Relaxed structures: RuAl

In RuAl, a fraction x of the Ru atoms was replaced by Pt. Every composition used one cell of 12 atoms with 6 of these sites, and the atoms and the lattice relaxed.

RuAl (P2/m), relaxed in r2SCAN (our DFT code):
{"group": "P2/m", "cell": {"a": 2.981, "b": 2.983, "c": 2.983, "beta": 90.02}, "sites": [["Al", "1h", 0.5, 0.5, 0.5], ["Ru", "1a", 0, 0, 0]]}

RuAl (started in P2/m), relaxed in PBEsol (our DFT code) (doubtful: it relaxed to a cell whose proportions differ from the given one's by over 8%):
{"group": "Cmmm", "cell": {"a": 4.207, "b": 4.208, "c": 2.978}, "sites": [["Al", "2c", 0, 0.5, 0.5], ["Ru", "2a", 0, 0, 0]]}

RuAl (started in P2/m), relaxed in SG4 (VASP):
{"group": "Cmmm", "cell": {"a": 4.206, "b": 4.208, "c": 2.978}, "sites": [["Al", "2c", 0, 0.5, 0.5], ["Ru", "2a", 0, 0, 0]]}

RuAl (P2/m), relaxed in HSE06 (our DFT code):
{"group": "P2/m", "cell": {"a": 2.971, "b": 2.972, "c": 2.973, "beta": 90.02}, "sites": [["Al", "1h", 0.5, 0.5, 0.5], ["Ru", "1a", 0, 0, 0]]}

Ru5PtAl6 (C2/m), relaxed in PBEsol (our DFT code) (doubtful: it relaxed to a cell whose proportions differ from the given one's by over 8%):
{"group": "C2/m", "cell": {"a": 8.438, "b": 5.959, "c": 6.674, "beta": 108.49}, "sites": [["Al", "4e", 0.25, 0.25, 0], ["Al", "8j", 0.0847, 0.256, 0.3395], ["Pt", "2a", 0, 0, 0], ["Ru", "2b", 0, 0.5, 0], ["Ru", "4i", 0.165, 0, 0.6678], ["Ru", "4i", 0.1702, 0.5, 0.6709]]}

Ru5PtAl6 (C2/m), relaxed in SG4 (VASP):
{"group": "C2/m", "cell": {"a": 8.436, "b": 5.957, "c": 6.673, "beta": 108.49}, "sites": [["Al", "4e", 0.25, 0.25, 0], ["Al", "8j", 0.0847, 0.2559, 0.3393], ["Pt", "2a", 0, 0, 0], ["Ru", "2b", 0, 0.5, 0], ["Ru", "4i", 0.165, 0, 0.6678], ["Ru", "4i", 0.1702, 0.5, 0.6708]]}

RuPtAl2 (P4/mmm), relaxed in SG4 (VASP):
{"group": "P4/mmm", "cell": {"a": 4.168, "c": 3.111}, "sites": [["Al", "2e", 0, 0.5, 0.5], ["Pt", "1c", 0.5, 0.5, 0], ["Ru", "1a", 0, 0, 0]]}

RuPt5Al6 (C2/m), relaxed in PBEsol (our DFT code) (doubtful: it relaxed to a cell whose proportions differ from the given one's by over 8%):
{"group": "C2/m", "cell": {"a": 8.827, "b": 5.856, "c": 7.27, "beta": 115.7}, "sites": [["Al", "4e", 0.25, 0.25, 0], ["Al", "8j", 0.0905, 0.2504, 0.329], ["Pt", "2b", 0, 0.5, 0], ["Pt", "4i", 0.152, 0, 0.684], ["Pt", "4i", 0.1646, 0.5, 0.6568], ["Ru", "2a", 0, 0, 0]]}

RuPt5Al6 (C2/m), relaxed in SG4 (VASP):
{"group": "C2/m", "cell": {"a": 8.829, "b": 5.837, "c": 7.283, "beta": 115.93}, "sites": [["Al", "4f", 0.25, 0.25, 0.5], ["Al", "8j", 0.0901, 0.2499, 0.8292], ["Pt", "2c", 0, 0, 0.5], ["Pt", "4i", 0.1533, 0.5, 0.1822], ["Pt", "4i", 0.1642, 0, 0.1579], ["Ru", "2d", 0, 0.5, 0.5]]}

PtAl (P2/m), relaxed in r2SCAN (our DFT code):
{"group": "P2/m", "cell": {"a": 3.028, "b": 3.082, "c": 3.09, "beta": 90.01}, "sites": [["Al", "1h", 0.5, 0.5, 0.5], ["Pt", "1a", 0, 0, 0]]}

PtAl (P2/m), relaxed in PBEsol (our DFT code) (doubtful: it relaxed to a cell whose proportions differ from the given one's by over 8%):
{"group": "P2/m", "cell": {"a": 3.02, "b": 3.074, "c": 3.087, "beta": 90.02}, "sites": [["Al", "1h", 0.5, 0.5, 0.5], ["Pt", "1a", 0, 0, 0]]}

PtAl (P2/m), relaxed in SG4 (VASP):
{"group": "P2/m", "cell": {"a": 3.017, "b": 3.073, "c": 3.084, "beta": 90.02}, "sites": [["Al", "1h", 0.5, 0.5, 0.5], ["Pt", "1a", 0, 0, 0]]}
